Relaxed structures: Al2O3

Shear strain was applied to Al2O3 between [001] and [010]. The strain is the decrease of the right angle between them, in hundredths of a radian. Only the atoms relaxed in the strained cells.

Al2O3 (C2/m), +1.12% shear strain between [001] and [010], relaxed in PBE:
{"group": "P-1", "cell": {"a": 2.941, "b": 5.671, "c": 6.142, "alpha": 103.47, "beta": 103.69, "gamma": 90.64}, "sites": [["Al", "2i", 0.0883, 0.7956, 0.1801], ["Al", "2i", 0.341, 0.6832, 0.6843], ["O", "2i", 0.1585, 0.1089, 0.3202], ["O", "2i", 0.1737, 0.5676, 0.3473], ["O", "2i", 0.497, 0.2575, 0.99]]}

Al2O3 (C2/m), +2.25% shear strain between [001] and [010], relaxed in PBE:
{"group": "P-1", "cell": {"a": 2.941, "b": 5.672, "c": 6.138, "alpha": 103.32, "beta": 103.55, "gamma": 91.29}, "sites": [["Al", "2i", 0.0865, 0.7955, 0.18], ["Al", "2i", 0.3397, 0.6834, 0.6842], ["O", "2i", 0.1568, 0.1088, 0.3201], ["O", "2i", 0.1738, 0.5678, 0.3474], ["O", "2i", 0.4991, 0.2576, 0.9901]]}

Al2O3 (C2/m), +3.38% shear strain between [001] and [010], relaxed in PBE:
{"group": "P-1", "cell": {"a": 2.941, "b": 5.672, "c": 6.135, "alpha": 103.17, "beta": 103.4, "gamma": 91.94}, "sites": [["Al", "2i", 0.0845, 0.7953, 0.1798], ["Al", "2i", 0.3383, 0.6837, 0.6841], ["O", "2i", 0.1551, 0.1086, 0.3199], ["O", "2i", 0.1739, 0.5681, 0.3476], ["O", "2i", 0.4987, 0.7422, 0.0096]]}
